Relaxed structures from a DFT study of InP (F-43m) with Sn on 1.56% of the In sites (3.1×10²⁰ cm⁻³); periodic array of neutral dopants, at the undoped r2SCAN+rVV10 lattice

They can include metastable forms, forms that only their symmetry keeps from distorting, and reference structures, such as a clean host or a free molecule. Many lattices were held, and may come from another functional.

A doped cell (63 In, 64 P and 1 Sn atoms), relaxed in r2SCAN on the undoped crystal's lattice:
128
Lattice="0 11.7714 11.7714 11.7714 0 11.7714 11.7714 11.7714 0" pbc="T T T"
Sn 0 0 0
In 5.886 5.886 0.001
P 1.478 1.478 1.478
P 4.413 4.413 1.474
P 7.358 7.358 1.474
P 10.293 10.293 1.478
P 4.413 1.474 4.413
P 1.474 4.413 4.413
P 7.357 4.414 4.414
P 4.414 7.357 4.414
P 10.298 7.358 4.413
P 7.358 10.298 4.413
P 13.243 10.3 4.421
P 10.3 13.243 4.421
In 5.886 0.001 5.886
In 0.001 5.886 5.886
In 5.886 5.886 5.886
In 11.771 5.886 5.886
In 8.829 8.829 5.887
In 14.717 8.825 5.89
In 5.886 11.771 5.886
In 11.771 11.771 5.894
In 8.825 14.717 5.89
In 14.714 14.714 5.887
P 7.358 1.474 7.358
P 4.414 4.414 7.357
P 10.298 4.413 7.358
P 1.474 7.358 7.358
P 7.357 7.357 7.357
P 13.241 7.357 7.357
P 4.413 10.298 7.358
P 10.299 10.299 7.359
P 16.186 10.302 7.357
P 7.357 13.241 7.357
P 13.244 13.244 7.359
P 10.302 16.186 7.357
In 8.829 5.887 8.829
In 14.717 5.89 8.825
In 5.887 8.829 8.829
In 11.773 8.83 8.83
In 17.653 8.825 8.825
In 8.83 11.773 8.83
In 14.713 11.77 8.83
In 5.89 14.717 8.825
In 11.77 14.713 8.83
In 17.655 14.714 8.829
In 8.825 17.653 8.825
In 14.714 17.655 8.829
P 10.293 1.478 10.293
P 7.358 4.413 10.298
P 13.243 4.421 10.3
P 4.413 7.358 10.298
P 10.299 7.359 10.299
P 16.186 7.357 10.302
P 1.478 10.293 10.293
P 7.359 10.299 10.299
P 13.242 10.301 10.301
P 19.122 10.3 10.3
P 4.421 13.243 10.3
P 10.301 13.242 10.301
P 16.184 13.244 10.299
P 7.357 16.186 10.302
P 13.244 16.184 10.299
P 10.3 19.122 10.3
In 5.886 5.886 11.771
In 11.771 5.894 11.771
In 8.83 8.83 11.773
In 14.713 8.83 11.77
In 5.894 11.771 11.771
In 11.771 11.771 11.771
In 17.649 11.771 11.771
In 8.83 14.713 11.77
In 14.713 14.713 11.773
In 20.587 14.727 11.788
In 11.771 17.649 11.771
In 14.727 20.587 11.788
P 10.3 4.421 13.243
P 7.357 7.357 13.241
P 13.244 7.359 13.244
P 4.421 10.3 13.243
P 10.301 10.301 13.242
P 16.184 10.299 13.244
P 7.359 13.244 13.244
P 13.242 13.242 13.242
P 19.122 13.243 13.243
P 10.299 16.184 13.244
P 16.186 16.186 13.241
P 13.243 19.122 13.243
In 8.825 5.89 14.717
In 14.714 5.887 14.714
In 5.89 8.825 14.717
In 11.77 8.83 14.713
In 17.655 8.829 14.714
In 8.83 11.77 14.713
In 14.713 11.773 14.713
In 20.587 11.788 14.727
In 5.887 14.714 14.714
In 11.773 14.713 14.713
In 17.653 14.717 14.717
In 23.526 14.727 14.727
In 8.829 17.655 14.714
In 14.717 17.653 14.717
In 11.788 20.587 14.727
In 14.727 23.526 14.727
P 10.302 7.357 16.186
P 7.357 10.302 16.186
P 13.244 10.299 16.184
P 10.299 13.244 16.184
P 16.186 13.241 16.186
P 13.241 16.186 16.186
P 19.128 16.186 16.186
P 16.186 19.128 16.186
In 11.771 11.771 17.649
In 8.825 8.825 17.653
In 14.714 8.829 17.655
In 8.829 14.714 17.655
In 14.717 14.717 17.653
In 17.657 17.657 17.657
P 10.3 10.3 19.122
P 13.243 13.243 19.122
P 16.186 16.186 19.128
P 19.128 19.128 19.128
In 14.727 11.788 20.587
In 11.788 14.727 20.587
In 23.526 20.587 20.587
In 20.587 23.526 20.587
In 14.727 14.727 23.526
In 20.587 20.587 23.526
